Trigonal In4Bi from first principles

The starting structure is a calculated one from the Alexandria database (agm003194050).

How was it computed?
VASP relaxed the cell in r2SCAN, with PBE PAW potentials (In_d, Bi_d), a 450 eV cutoff, Gaussian smearing of 0.1 eV. A copy was also relaxed with PBEsol (VASP), the machine-learned potential MACE-MPA-0 and OFR2 (VASP).

Computing times, on virtual CPUs of a shared Intel Xeon server
Method | k-points | One run
r2SCAN (VASP) | 12×12×3 | 4.9 min on 1 CPU
PBEsol (VASP) | 12×12×3 | 1.8 min on 1 CPU
r2SCAN+D3(BJ) (VASP) | 12×12×3 | 12 min on 1 CPU
OFR2 (VASP) | 12×12×3 | 3.2 min on 2 CPUs
MACE-MPA-0 | n/a | under 1 s on 1 CPU
One run is the wall time to compute the 5-atom cell from scratch, at fixed geometry with those k-points, plus any analysis of its bands, orbitals and charges, which differs between methods.

Optical values are for the mean permittivity over polarisations, from direct transitions, broadened by 0.1 eV or more, and lack excitons, local fields and phonons. They have a k-mesh of their own (20×20×6), which can leave them a few per cent off. Free electrons have Gaussian fillings of 0.2 eV here, and an assumed damping of 0.1 eV. In tests on known metals, the reflectance of orange or red light was typically 5 points off, but up to 30 in coloured ones such as copper and gold. In tests on known crystals, the index and extinction at 193 nm were typically 0.1 off, and at times 0.6. OFR2 is an orbital-free form of r2SCAN, made for metals, which takes the density's Laplacian in place of the kinetic energy density. The density of states is a broadened average over interpolated bands, and can be 20% or more from the value at the Fermi level itself.

Where are the atoms?
The crystal is trigonal (P-3m1). Its primitive cell in POSCAR format:
In4Bi
1.0
0 1.7386 -3.0114
0 1.7386 3.0114
13.3445 0 0
In Bi
4 1
Direct
0.3333 0.6667 0.2071
0.6667 0.3333 0.7929
0.3333 0.6667 0.5972
0.6667 0.3333 0.4028
0 0 0

What is known of its stability?
At 0 K, MACE-MPA-0 finds a vibration that is very soft or unstable. In r2SCAN it is unstable against its elements.

What does the calculation predict?
Property | r2SCAN | PBEsol | MACE-MPA-0 | OFR2
Formation energy (eV/atom) | 0.052 | 0.018 | 0.019 | 0.039
Volume per atom (Å³) | 27.95 | 26.98 | 28.83 | 26.97
Reflectance at 589 nm (%) | 85.5 | 86.8 | n/a | 86.4
Refractive index at 589 nm | 1.67 | 1.53 | n/a | 1.57
Extinction coefficient at 193 nm | 1.91 | 1.90 | n/a | 1.88
Bulk modulus (GPa) | n/a | n/a | 32 | n/a
Density of states at E_F (states/eV per atom) | 0.41 | 0.42 | n/a | 0.42
Highest phonon at Γ (cm⁻¹) | n/a | 113 | 89 | n/a

It has no band gap in r2SCAN, and the states at the Fermi level are mainly In p, Bi p and In s.